Computed properties of RuZrCAs (R3m)

RuZrCAs was derived from RuZrCN (R3m; itself made from HfZrCN by substitution) by replacing N by As.

VASP relaxed the cell in PBEsol, with PBE PAW potentials (C, As, Zr_sv, Ru_pv), a 520 eV cutoff, Gaussian smearing of 0.1 eV. A copy was also relaxed with the machine-learned potential PET-OMAD-S.

Computing times, on virtual CPUs of a shared server
Method | k-points | One run
PBEsol (VASP) | 13×13×13 | 92 s on 1 CPU
TPSS (VASP) | 13×13×13 | 3.5 min on 2 CPUs
PET-OMAD-S | n/a | under 1 s on 1 CPU
One run is the wall time to compute the 4-atom cell from scratch, at fixed geometry with those k-points, plus any analysis of its bands, orbitals and charges, which differs between methods.

The cell's proportions changed by 27% as it relaxed. The formation energy's elemental references include diamond-cubic C. The plasma energy is the unscreened one, from the bands' slopes on the Fermi surface, which was sampled on a fine grid of its own, and not on the k-mesh. It is not the plasmon's energy, which is shifted by transitions between bands. Among metals that have been measured, Drude fits to optical data mostly come within 10% of such values for simple and noble metals. They are up to about 40% lower for transition metals and their compounds, and lower still for strongly correlated ones. The mean over directions is a root mean square. The product ρλ of resistivity and mean free path follows from the Fermi surface alone, which was sampled on a fine grid of its own, and not on the k-mesh. It assumes one mean free path λ for all electrons, and gives neither ρ nor λ by itself. The smaller it is, the less resistivity a thin film's or wire's surfaces add. As a guide to real films it is rough: among metals that have been measured, fits to resistivity against thickness match it for some, and are larger for most, at times tenfold. The mean over directions is a harmonic one.

The crystal is trigonal (R3m). Its primitive cell in extended XYZ format, in Å:
4
Lattice="-3.265 0 0 1.6325 -2.8276 0 1.6325 0.9425 6.1963" pbc="T T T"
C 0 0 4.88
As 0 -1.885 1.406
Zr 1.633 -0.943 3.54
Ru 0 -1.885 5.664

Property | PBEsol | PET-OMAD-S
Formation energy (eV/atom) | −0.424 | −0.405
Volume per atom (Å³) | 14.30 | 14.28
Drude plasma energy (mean over directions), in eV | 3.89 | n/a
Resistivity times mean free path, ρλ (mean over directions), in 10⁻¹⁶ Ω m² | 16.0 | n/a

It has no band gap in PBEsol, and the states at the Fermi level are mainly Zr d, Ru d and As p.

At 0 K, PET-OMAD-S finds no imaginary vibration in a supercell of 16 atoms.